Pb2AlBiO6 (P4/mmm)

Pb2AlBiO6 was modelled from Pb2AlTaO6 (P4/mmm; itself made from PbTiO3 by substitution) by replacing Ta by Bi.

Structure relaxed by LDA in the program VASP. Relaxed separately: the machine-learned potential MACE-MPA-0 and LAK (VASP).

Computing times, on virtual CPUs of a shared server
Method | k-points | One run
LDA (VASP) | 6×6×3 | 68 s on 1 CPU
LAK (VASP) | 6×6×3 | 3.4 min on 1 CPU
MACE-MPA-0 | n/a | under 1 s on 1 CPU
One run is the wall time to compute the 10-atom cell from scratch, at fixed geometry with those k-points, plus any analysis of its bands, orbitals and charges, which differs between methods.

A machine-learned potential finds that this structure, once disturbed, distorts and gains at least 43 meV per atom.

The crystal is tetragonal (P4/mmm). Its primitive cell in POSCAR format:
Pb2AlBiO6
1.0
4.0092 0 0
0 4.0092 0
0 0 7.8971
O Al Bi Pb
6 1 1 2
Direct
0 0.5 0
0.5 0 0
0.5 0.5 0.7642
0 0.5 0.5
0.5 0 0.5
0.5 0.5 0.2358
0.5 0.5 0
0.5 0.5 0.5
0 0 0.7888
0 0 0.2112

Bi has 6 O at 2.00 to 2.09 Å.

Property | LDA | MACE-MPA-0 | LAK
Formation energy (eV/atom) | −1.728 | −1.517 | −1.620
Volume per atom (Å³) | 12.69 | 13.84 | 13.36
Highest TO phonon at Γ (cm⁻¹) | 787 | 698 | n/a

It has no band gap in LDA.

At 0 K, LDA finds it unstable, with imaginary vibration at the zone centre (down to 100i cm⁻¹).